Computed properties of InNbO2 (R-3m)

This crystal was built from ScNbO2 (R-3m; itself made from TiC by substitution) by replacing Sc by In.

VASP relaxed the cell in PBEsol, with PBE PAW potentials (O, Nb_sv, In_d), a 520 eV cutoff, Gaussian smearing of 0.1 eV. A copy was also relaxed with the machine-learned potential MACE-MPA-0.

Computing times, on virtual CPUs of a shared server
Method | k-points | One run
PBEsol (VASP) | 14×14×14 | 1.8 min on 2 CPUs
MACE-MPA-0 | n/a | under 1 s on 1 CPU
One run is the wall time to compute the 4-atom cell from scratch, at fixed geometry with those k-points, plus any analysis of its bands, orbitals and charges, which differs between methods.

The cell's proportions changed by 45% as it relaxed. A machine-learned potential finds that this structure, once disturbed, distorts and gains at least 109 meV per atom. The density of states is a broadened average over interpolated bands, and can be 20% or more from the value at the Fermi level itself. The Fermi velocity is from interpolated bands, which at times puts it 10 to 20% too low.

The crystal is trigonal (R-3m). Its primitive cell in extended XYZ format, in Å:
4
Lattice="1.4945 2.5886 0 -1.4945 2.5886 0 0 -1.7257 7.3736" pbc="T T T"
O 0 3.451 2.478
O 0 0 4.896
In 0 0 0
Nb 0 1.726 3.687

Formation energy (eV/atom): PBEsol gives −1.731, MACE-MPA-0 gives −1.742
Volume per atom (Å³): PBEsol gives 14.26, MACE-MPA-0 gives 15.21
Density of states at E_F (states/eV per atom): PBEsol gives 0.49
Mean Fermi velocity (10⁵ m/s): PBEsol gives 5.1

It has no band gap in PBEsol, and the states at the Fermi level are mainly Nb d.

At 0 K, MACE-MPA-0 finds it unstable, with imaginary vibration at the zone centre (down to 33i cm⁻¹).